ZnFe2O4 (I41/amd)

This crystal was modelled from ZnV2O4 (Fd-3m) by replacing V by Fe.

Method
VASP relaxed the cell in PBEsol, with PBE PAW potentials (O, Fe, Zn), a 520 eV cutoff, Gaussian smearing of 0.1 eV. That geometry also served for r2SCAN (VASP) and MS-B86bl (VASP).

Computing times, on virtual CPUs of a shared Intel Xeon server
Method | k-points | One run
PBEsol (VASP) | 7×7×7 | not given
r2SCAN (VASP) | 7×7×7 | not given
MS-B86bl (VASP) | 7×7×7 | not given
HSE06 (VASP) | 4×4×4 | not given
PBEsol+DMFT (w2dynamics) | 8×8×8 | 8.6 min on 8 CPUs
One run is the wall time to compute the 14-atom cell from scratch, at fixed geometry with those k-points, plus any analysis of its bands, orbitals and charges, which differs between methods. DMFT's k-points and times are for primitive cells, which can have fewer atoms, and one run covers its bands and all the iterations of its loop.

Optical values are for the mean permittivity over polarisations, from direct transitions, broadened by 0.1 eV or more, and lack excitons, local fields and phonons. They have a k-mesh of their own, which can leave them a few per cent off. The onset of absorption is not the band gap. In tests on known crystals, it was typically 23% too low in PBEsol and 8% too low in r2SCAN. Where d or f shells are partly filled, semilocal DFT can put their empty levels several eV too low, or make an insulator a metal, and the spectrum is then far off. They have a k-mesh of their own (10×10×10), which can leave them a few per cent off. Free electrons have Gaussian fillings of 0.2 eV here, and an assumed damping of 0.1 eV. In tests on transparent crystals, the index at 589 nm was typically 11% too high in PBEsol and 6% too high in r2SCAN. In tests on known metals, the reflectance of orange or red light was typically 5 points off, but up to 30 in coloured ones such as copper and gold. MS-B86bl is a meta-GGA “made simple”, meant for molecules on metals. MS-B86bl typically makes a semiconductor's gap 0.8 eV too narrow. Bulk ZnFe2O4 was computed with one antiparallel order, which can lower its symmetry. At its relaxed geometry under PBEsol, the parallel order ends about 130 meV per magnetic atom higher, and no other order was tried.

Structure
The crystal is tetragonal (I41/amd). Its primitive cell in POSCAR format:
ZnFe2O4
1.0
0 4.1334 4.1334
4.2727 0 4.1334
4.2727 4.1334 0
O Fe Zn
8 4 2
Direct
0.8863 0.8856 0.8856
0.3637 0.3644 0.3644
0.9075 0.3644 0.3644
0.3425 0.8856 0.8856
0.8856 0.8863 0.3425
0.3644 0.3637 0.9075
0.3644 0.9075 0.3637
0.8856 0.3425 0.8863
0.125 0.125 0.125
0.625 0.125 0.125
0.125 0.125 0.625
0.125 0.625 0.125
0.75 0.75 0.75
0.5 0.5 0.5

Stability
The machine-learned potential MACE-MPA-0 relaxes the crystal into a higher symmetry, or very nearly so.

Properties
Property | Method and value
Band gap (eV) | PBEsol gives 0.00, r2SCAN gives 0.71, MS-B86bl gives 0.46
Formation energy (eV/atom) | PBEsol gives −1.304
Volume per atom (Å³) | PBEsol gives 10.43
Onset of strong absorption (10 per μm), in eV | r2SCAN gives 1.51
Reflectance at 589 nm (%) | PBEsol gives 16.0, r2SCAN gives 19.8

It has no band gap in PBEsol, and the states at the Fermi level are mainly Fe d. In Quantum ESPRESSO, PBEsol gives a volume per atom of 9.41 Å³. Dynamical mean-field theory (PBEsol+DMFT in w2dynamics; U = 7.2 eV and J = 0.82 eV on Fe d; a static U of 8 eV on O p) describes the paramagnet at 600 K. Such results depend on U and J, and a gap is typically 0.6 eV off. The paramagnet is an insulator, whose states are 42% Fe d just below the gap and 96% just above. It has a gap of about 3.7 eV and unscreened d moments of up to 4.7 μB.

Experiment
A sample of this composition has been made, with a cell that fits Fd-3m (Shahbaz Tehrani et al., 2012).